Relaxed structures: AlBNAs

Biaxial strain was applied to AlBNAs in the (10-10) plane. Positive strain is tensile. Indices refer to the conventional cell of the ordered crystal (R3m). The atoms and the rest of the lattice relaxed, so that the only stress is the imposed one.

AlBNAs (R3m), -0.75% biaxial strain in the (10-10) plane, relaxed in PBEsol (VASP):
{"group": "Cm", "cell": {"a": 5.644, "b": 3.224, "c": 5.704, "beta": 109.46}, "sites": [["Al", "2a", 0.0182, 0, 0.0538], ["As", "2a", 0.3658, 0.5, 0.5977], ["B", "2a", 0.4822, 0, 0.4458], ["N", "2a", 0.3838, 0, 0.1526]]}

AlBNAs (R3m), -1.5% biaxial strain in the (10-10) plane, relaxed in PBEsol (VASP):
{"group": "Cm", "cell": {"a": 5.662, "b": 3.2, "c": 5.674, "beta": 109.83}, "sites": [["Al", "2a", 0.0186, 0, 0.0541], ["As", "2a", 0.3659, 0.5, 0.5982], ["B", "2a", 0.4826, 0, 0.4461], ["N", "2a", 0.383, 0, 0.1516]]}

AlBNAs (R3m), -2.25% biaxial strain in the (10-10) plane, relaxed in PBEsol (VASP):
{"group": "Cm", "cell": {"a": 5.681, "b": 3.176, "c": 5.645, "beta": 110.22}, "sites": [["Al", "2a", 0.0191, 0, 0.0544], ["As", "2a", 0.3659, 0.5, 0.5986], ["B", "2a", 0.4829, 0, 0.4464], ["N", "2a", 0.3822, 0, 0.1506]]}

AlBNAs (R3m), -2.25% biaxial strain in the (10-10) plane, other dimensions held, relaxed in PBEsol (VASP):
{"group": "Cm", "cell": {"a": 5.627, "b": 3.176, "c": 5.619, "beta": 109.5}, "sites": [["Al", "2a", 0.0198, 0, 0.0541], ["As", "2a", 0.3648, 0.5, 0.599], ["B", "2a", 0.4822, 0, 0.4463], ["N", "2a", 0.3832, 0, 0.1507]]}
